Relaxed structures: TaMoSe4

One point defect at a time was put into a sheet of TaMoSe4: Se vacancy (next to 1 Mo and 2 Ta); Ta-on-Mo antisite; Mo-on-Ta antisite. The perfect cell has 36 atoms. Its lattice was held, and the atoms relaxed.

A sheet of TaMoSe4, relaxed in r2SCAN:
36
Lattice="10.2188 5.9048 0 -10.2188 5.9048 0 0 0 16.3883" pbc="T T F"
Se -8.516 4.936 6.531
Se -5.109 4.936 6.531
Se -1.703 4.936 6.531
Se 1.703 4.936 6.531
Se 5.109 4.936 6.531
Se 8.516 4.936 6.531
Se 0 1.948 6.562
Se -6.813 7.853 6.562
Se -3.406 7.853 6.562
Se 0 7.853 6.562
Se 3.406 7.853 6.562
Se 6.813 7.853 6.562
Ta -6.813 3.961 8.192
Ta -3.406 3.961 8.192
Ta 0 3.961 8.192
Ta 3.406 3.961 8.192
Ta 6.813 3.961 8.192
Mo -8.516 6.874 8.192
Mo -5.109 6.874 8.192
Mo -1.703 6.874 8.192
Mo 1.703 6.874 8.192
Mo 5.109 6.874 8.192
Mo 8.516 6.874 8.192
Ta 0 9.866 8.192
Se 0 1.948 9.822
Se -6.813 7.853 9.822
Se -3.406 7.853 9.822
Se 0 7.853 9.822
Se 3.406 7.853 9.822
Se 6.813 7.853 9.822
Se -8.516 4.936 9.854
Se -5.109 4.936 9.854
Se -1.703 4.936 9.854
Se 1.703 4.936 9.854
Se 5.109 4.936 9.854
Se 8.516 4.936 9.854

A neutral Se vacancy (next to 1 Mo and 2 Ta) in a sheet of TaMoSe4, 36-atom cell, relaxed in r2SCAN:
35
Lattice="10.2188 5.9048 0 -10.2188 5.9048 0 0 0 16.3883" pbc="T T F"
Se -5.102 4.929 6.452
Se 8.509 4.929 6.452
Se 0.017 2.041 6.583
Se 3.389 2.041 6.583
Se -1.594 4.936 6.58
Se 5.001 4.936 6.58
Se -8.516 4.954 6.552
Se -3.414 7.846 6.553
Se 0.081 7.761 6.574
Se 3.326 7.761 6.574
Se 6.82 7.846 6.553
Mo 1.703 1.043 8.192
Ta -6.745 3.946 8.157
Ta -3.45 3.981 8.161
Ta 6.857 3.981 8.161
Mo 1.703 6.686 8.22
Mo -5.118 6.833 8.162
Mo 8.524 6.833 8.162
Mo -1.684 6.901 8.193
Mo 5.09 6.901 8.193
Ta -0.067 9.851 8.157
Ta 0.158 4.046 8.253
Ta 3.248 4.046 8.253
Se -3.374 1.952 9.79
Se -0.025 1.965 9.816
Se -8.516 4.927 9.789
Se -1.694 4.932 9.832
Se 5.1 4.932 9.832
Se 0.039 7.839 9.816
Se 3.368 7.839 9.816
Se -6.788 7.87 9.816
Se -3.439 7.856 9.79
Se -5.113 4.924 9.869
Se 8.519 4.924 9.869
Se 1.703 4.933 10.087

A neutral Se vacancy (next to 1 Mo and 2 Ta) in a sheet of TaMoSe4, 36-atom cell, relaxed in PBEsol:
35
Lattice="10.0572 5.8148 0 -10.0572 5.8148 0 0 0 16.3883" pbc="T T F"
Se -5.018 4.857 6.443
Se 8.37 4.857 6.443
Se -8.381 4.881 6.542
Se -3.356 7.722 6.541
Se 6.708 7.722 6.541
Se 0.015 2.007 6.574
Se 3.338 2.007 6.574
Se -1.567 4.862 6.566
Se 4.919 4.862 6.566
Se 0.08 7.639 6.568
Se 3.273 7.639 6.568
Mo 1.676 1.017 8.191
Ta -6.639 3.887 8.158
Ta -3.388 3.913 8.16
Ta 6.741 3.913 8.16
Ta 0.15 3.98 8.247
Ta 3.203 3.98 8.247
Mo 1.676 6.607 8.227
Mo -5.035 6.73 8.162
Mo 8.388 6.73 8.162
Mo -1.659 6.793 8.194
Mo 5.012 6.793 8.194
Ta -0.066 9.702 8.158
Se -3.319 1.921 9.803
Se -0.025 1.935 9.821
Se -8.381 4.852 9.801
Se -1.662 4.859 9.843
Se 5.015 4.859 9.843
Se -6.68 7.749 9.821
Se -3.385 7.735 9.803
Se 0.035 7.718 9.829
Se 3.318 7.718 9.829
Se -5.028 4.853 9.879
Se 8.38 4.853 9.879
Se 1.676 4.869 10.09

A neutral Ta-on-Mo antisite in a sheet of TaMoSe4, 36-atom cell, relaxed in r2SCAN:
36
Lattice="10.2188 5.9048 0 -10.2188 5.9048 0 0 0 16.3883" pbc="T T F"
Se -1.735 4.961 6.513
Se 5.141 4.961 6.513
Se -0.007 7.815 6.498
Se 3.414 7.815 6.498
Se -3.374 7.868 6.522
Se 6.78 7.868 6.522
Se 1.703 10.79 6.548
Se -0.033 1.974 6.564
Se -5.124 4.947 6.568
Se 1.703 4.947 6.561
Se 8.53 4.947 6.568
Se -6.78 7.879 6.564
Ta -3.409 3.922 8.192
Ta -0.08 4.012 8.192
Ta 3.486 4.012 8.192
Ta -8.516 6.867 8.192
Mo -5.021 6.934 8.192
Mo -1.711 6.909 8.192
Mo 1.703 6.932 8.192
Mo 5.117 6.909 8.192
Mo 8.427 6.934 8.192
Ta 0.012 9.695 8.192
Ta 3.395 9.695 8.192
Ta -3.404 9.827 8.192
Se -0.033 1.974 9.821
Se -5.124 4.947 9.817
Se 1.703 4.947 9.824
Se 8.53 4.947 9.817
Se -6.78 7.879 9.821
Se 1.703 10.79 9.836
Se -1.735 4.961 9.872
Se 5.141 4.961 9.872
Se -0.007 7.815 9.887
Se 3.414 7.815 9.887
Se -3.374 7.868 9.863
Se 6.78 7.868 9.863

A neutral Ta-on-Mo antisite in a sheet of TaMoSe4, 36-atom cell, relaxed in PBEsol:
36
Lattice="10.0572 5.8148 0 -10.0572 5.8148 0 0 0 16.3883" pbc="T T F"
Se -5.047 4.874 6.531
Se -1.715 4.898 6.513
Se 1.676 4.873 6.541
Se 5.067 4.898 6.513
Se 8.399 4.874 6.531
Se -3.332 7.748 6.51
Se -0.002 7.691 6.487
Se 3.354 7.691 6.487
Se 6.685 7.748 6.51
Se 1.676 10.606 6.541
Se -0.044 1.943 6.559
Se -6.661 7.758 6.559
Ta -3.394 3.867 8.192
Ta -0.069 3.956 8.192
Ta 3.421 3.956 8.192
Ta -8.381 6.747 8.192
Mo -4.945 6.798 8.192
Mo -1.685 6.832 8.192
Mo 1.676 6.81 8.192
Mo 5.037 6.832 8.192
Mo 8.298 6.798 8.192
Ta -0.025 9.555 8.192
Ta 3.377 9.555 8.192
Ta -3.311 9.682 8.192
Se -0.044 1.943 9.826
Se 1.676 4.873 9.844
Se -6.661 7.758 9.826
Se 1.676 10.606 9.844
Se -5.047 4.874 9.853
Se -1.715 4.898 9.872
Se 5.067 4.898 9.872
Se 8.399 4.874 9.853
Se -3.332 7.748 9.875
Se -0.002 7.691 9.897
Se 3.354 7.691 9.897
Se 6.685 7.748 9.875

A neutral Mo-on-Ta antisite in a sheet of TaMoSe4, 36-atom cell, relaxed in r2SCAN:
36
Lattice="10.2188 5.9048 0 -10.2188 5.9048 0 0 0 16.3883" pbc="T T F"
Se -5.08 4.925 6.538
Se -1.659 4.915 6.532
Se 1.659 4.915 6.532
Se 5.08 4.925 6.538
Se -8.512 4.962 6.539
Se 8.512 4.962 6.539
Se 0 1.983 6.559
Se -3.397 7.844 6.571
Se 3.397 7.844 6.571
Se -6.806 7.853 6.555
Se 0 7.853 6.569
Se 6.806 7.853 6.555
Mo -1.692 1.015 8.192
Mo 1.692 1.015 8.192
Ta -3.341 3.94 8.192
Mo 0 3.925 8.192
Ta 3.341 3.94 8.192
Ta -6.797 3.979 8.192
Ta 6.797 3.979 8.192
Mo -1.692 6.848 8.192
Mo 1.692 6.848 8.192
Mo -5.097 6.863 8.192
Mo 5.097 6.863 8.192
Ta 0 9.882 8.192
Se 0 1.983 9.825
Se -5.08 4.925 9.846
Se 5.08 4.925 9.846
Se -8.512 4.962 9.845
Se 8.512 4.962 9.845
Se -3.397 7.844 9.814
Se 3.397 7.844 9.814
Se -6.806 7.853 9.83
Se 0 7.853 9.815
Se 6.806 7.853 9.83
Se -1.659 4.915 9.853
Se 1.659 4.915 9.853

A neutral Mo-on-Ta antisite in a sheet of TaMoSe4, 36-atom cell, relaxed in PBEsol:
36
Lattice="10.0572 5.8148 0 -10.0572 5.8148 0 0 0 16.3883" pbc="T T F"
Se 0 1.956 6.544
Se -1.633 4.84 6.522
Se 1.633 4.84 6.522
Se -8.376 4.89 6.532
Se -4.999 4.86 6.529
Se 4.999 4.86 6.529
Se 8.376 4.89 6.532
Se -6.701 7.73 6.539
Se 6.701 7.73 6.539
Se -3.338 7.72 6.554
Se 0 7.728 6.553
Se 3.338 7.72 6.554
Mo -1.662 1.004 8.192
Mo 1.662 1.004 8.192
Ta -6.684 3.903 8.192
Ta -3.294 3.872 8.192
Mo 0 3.865 8.192
Ta 3.294 3.872 8.192
Ta 6.684 3.903 8.192
Mo -1.662 6.746 8.192
Mo 1.662 6.746 8.192
Mo -5.018 6.772 8.192
Mo 5.018 6.772 8.192
Ta 0 9.721 8.192
Se 0 1.956 9.84
Se -6.701 7.73 9.846
Se -3.338 7.72 9.831
Se 0 7.728 9.831
Se 3.338 7.72 9.831
Se 6.701 7.73 9.846
Se -1.633 4.84 9.862
Se 1.633 4.84 9.862
Se -8.376 4.89 9.853
Se -4.999 4.86 9.856
Se 4.999 4.86 9.856
Se 8.376 4.89 9.853
